Computed properties of MnFeCo3Ni3 (P4mm)

The starting structure is that of Ni3Fe (Pm-3m), with half of the Ni replaced by Co and half of the Fe replaced by Mn in one ordered arrangement.

PBE: plane-wave DFT (VASP), gave the structure
PET-OMat-S: machine-learned potential, relaxed for itself
r2SCAN: meta-GGA DFT (Quantum ESPRESSO), at the PBE geometry

Computing times, on virtual CPUs of a shared server
Method | k-points | One run
PBE (VASP) | 11×11×5 | not given
r2SCAN (Quantum ESPRESSO) | 11×11×5 | 15 min on 16 CPUs
PET-OMat-S | n/a | under 1 s on 1 CPU
One run is the wall time to compute the 8-atom cell from scratch, at fixed geometry with those k-points, plus any analysis of its bands, orbitals and charges, which differs between methods.

The density of states is a broadened average over interpolated bands, and can be 20% or more from the value at the Fermi level itself. The formation energy's elemental references include antiferromagnetic fcc Mn. The spins were started parallel, and another order may lie lower.

Property | PBE | PET-OMat-S | r2SCAN
Formation energy (eV/atom) | −0.031 | −0.039 | n/a
Spin moment per atom (μB) | 1.52 | n/a | 1.75
Volume per atom (Å³) | 11.21 | 11.11 | n/a
Bulk modulus (GPa) | n/a | 166 | n/a
Density of states at E_F (states/eV per atom) | 1.01 | n/a | 0.64

It has no band gap in PBE, and the states at the Fermi level are mainly Co d and Ni d.

At 0 K, PET-OMat-S finds no imaginary vibration in a supercell of 32 atoms.

The crystal is tetragonal (P4mm). Its primitive cell in extended XYZ format, in Å:
8
Lattice="3.5478 0 0 0 3.5478 0 0 0 7.1263" pbc="T T T"
Mn 0 0 3.559
Fe 0 0 0.012
Co 1.774 1.774 0.002
Co 1.774 0 1.746
Co 0 1.774 1.746
Ni 1.774 1.774 3.567
Ni 1.774 0 5.374
Ni 0 1.774 5.374